Crystal record: Mo2AsP2 (Cm)

This crystal was built from Mo2P3 (P-6m2) by replacing 33.3% of the P by As in an ordered pattern.

How was it computed?
r2SCAN: meta-GGA DFT (our DFT code), gave the structure
HSE06: hybrid DFT (our DFT code), at the r2SCAN geometry
PBEsol: plane-wave DFT (VASP), relaxed for itself

Computing times, on virtual CPUs of a shared AMD EPYC server
Method | k-points | One run
r2SCAN (our DFT code) | 10×10×10 | 3.4 min on 4 CPUs
r2SCAN (VASP) | 10×10×10 | not given
PBEsol (VASP) | 10×10×10 | not given
HSE06 (our DFT code) | 10×10×10 | 2.9 min on 16 CPUs
One run is the wall time to compute the 10-atom cell from scratch, at fixed geometry with those k-points, plus any analysis of its bands, orbitals and charges, which differs between methods.

The formation energy's elemental references include orthorhombic P. HSE06 tends to make a metal's bands too wide and its moments too large, so a GGA is often nearer to measurement. The density of states is a broadened average over interpolated bands, and can be 20% or more from the value at the Fermi level itself.

Where are the atoms?
data_Mo2AsP2
_symmetry_space_group_name_H-M 'Cm'
_symmetry_Int_Tables_number 8
_cell_length_a 17.717
_cell_length_b 3.354
_cell_length_c 5.813
_cell_angle_alpha 90
_cell_angle_beta 109.14
_cell_angle_gamma 90
loop_
_atom_site_label
_atom_site_fract_x
_atom_site_fract_y
_atom_site_fract_z
As1 0.9984 0 0.6656
P1 0.5005 0 0.1663
P2 0.1815 0 0.8492
As2 0.6874 0 0.3532
P3 0.3138 0 0.9805
P4 0.8224 0 0.4891
Mo1 0.0936 0 0.0953
Mo2 0.5956 0 0.5946
Mo3 0.4035 0 0.3923
Mo4 0.9034 0 0.914

What does the calculation predict?
Formation energy (eV/atom): r2SCAN gives −0.461, PBEsol gives −0.469
Volume per atom (Å³): r2SCAN gives 16.31, PBEsol gives 15.96
Density of states within 0.4 eV of E_F (states/eV per atom): r2SCAN gives 0.23, HSE06 gives 0.19, PBEsol gives 0.25

It has no band gap in r2SCAN, and the states at the Fermi level are mainly Mo d. It has none in HSE06 either.

What is known of its stability?
At 0 K, the machine-learned potential PET-MAD-S 1.6 finds no imaginary vibration in a supercell of 80 atoms. Its r2SCAN energy of mixing from Mo2P3 and Mo2As3 in the P-6m2 structure is +29 meV/atom.